Relaxed structures: V2H

In V2H, every H atom was replaced by O, F or Cl. Each began in the structure of V2H, and the atoms and the lattice relaxed within its symmetry.

V2O (C222), unstable to distortion according to a learned potential, relaxed in r2SCAN (VASP):
{"group": "C222", "cell": {"a": 3.085, "b": 4.341, "c": 4.943}, "sites": [["O", "2a", 0, 0, 0], ["V", "4k", 0.25, 0.25, 0.2995]]}

V2O (C222), unstable to distortion according to a learned potential, relaxed in PBE (GPAW):
{"group": "C222", "cell": {"a": 3.129, "b": 4.368, "c": 4.966}, "sites": [["O", "2a", 0, 0, 0], ["V", "4k", 0.25, 0.25, 0.3003]]}

V2Cl (C222), relaxed in r2SCAN (VASP):
{"group": "C222", "cell": {"a": 3.217, "b": 4.919, "c": 5.691}, "sites": [["Cl", "2a", 0, 0, 0], ["V", "4k", 0.25, 0.25, 0.3502]]}
